Crystal record: Sc4Sb2AsTe (Cmmm)

This crystal was built from Sc4Bi3Te (Cmmm) by replacing 33.3% of the Bi by As in an ordered pattern, then replacing Bi by Sb.

Method
The DFT code relaxed the cell in PBEsol, with the DFT code's soft PAW datasets, plane waves to 420 eV, Gaussian smearing of 0.1 eV. A copy was also relaxed with the hybrid HSE06, the machine-learned potential PET-OMat-S and r2SCAN.

Computing times, on virtual CPUs of a shared AMD EPYC server
Method | k-points | One run
PBEsol | 5×5×9 | 35 s on 1 CPU
r2SCAN | 5×5×9 | 34 s on 1 CPU
HSE06 | 4×4×7 | 35 s on 4 CPUs
HISS | 4×4×7 | 39 s on 4 CPUs
PET-OMat-S | n/a | under 1 s on 1 CPU
One run is the wall time to compute the 8-atom cell from scratch, at fixed geometry with those k-points, plus any analysis of its bands, orbitals and charges, which differs between methods.

HSE06 tends to make a metal's bands too wide and its moments too large, so a GGA is often nearer to measurement. The density of states is a broadened average over interpolated bands, and can be 20% or more from the value at the Fermi level itself.

Structure
The crystal is orthorhombic, Cmmm (No. 65), with a = 8.105 Å, b = 11.425 Å, c = 4.021 Å. Its sites are Sc 4g (0.272, 0, 0), 4j (0, 0.2610, 1/2); Te 2d (0, 0, 1/2); As 2c (0, 1/2, 1/2); Sb 4e (1/4, 1/4, 0).

Properties
Formation energy (eV/atom): PBEsol gives −1.172, HSE06 gives −1.324, PET-OMat-S gives −1.115, r2SCAN gives −1.330
Volume per atom (Å³): PBEsol gives 23.27, HSE06 gives 23.96, PET-OMat-S gives 24.33, r2SCAN gives 24.19
Bulk modulus (GPa): PBEsol gives 76, HSE06 gives 76, PET-OMat-S gives 68, r2SCAN gives 74
Density of states at E_F (states/eV per atom): PBEsol gives 0.35, HSE06 gives 0.29, r2SCAN gives 0.33
Shear modulus (GPa): PBEsol gives 45, HSE06 gives 47, PET-OMat-S gives 39, r2SCAN gives 47
Debye temperature from elasticity (K): PBEsol gives 327, HSE06 gives 339, PET-OMat-S gives 308, r2SCAN gives 337
Highest phonon at Γ (cm⁻¹): PBEsol gives 254, HSE06 gives 261, PET-OMat-S gives 244, r2SCAN gives 255

It has no band gap in PBEsol, and the states at the Fermi level are mainly Sc d. It has none in HSE06 or HISS either.

Stability
At 0 K, PBEsol finds no imaginary vibration at the zone centre.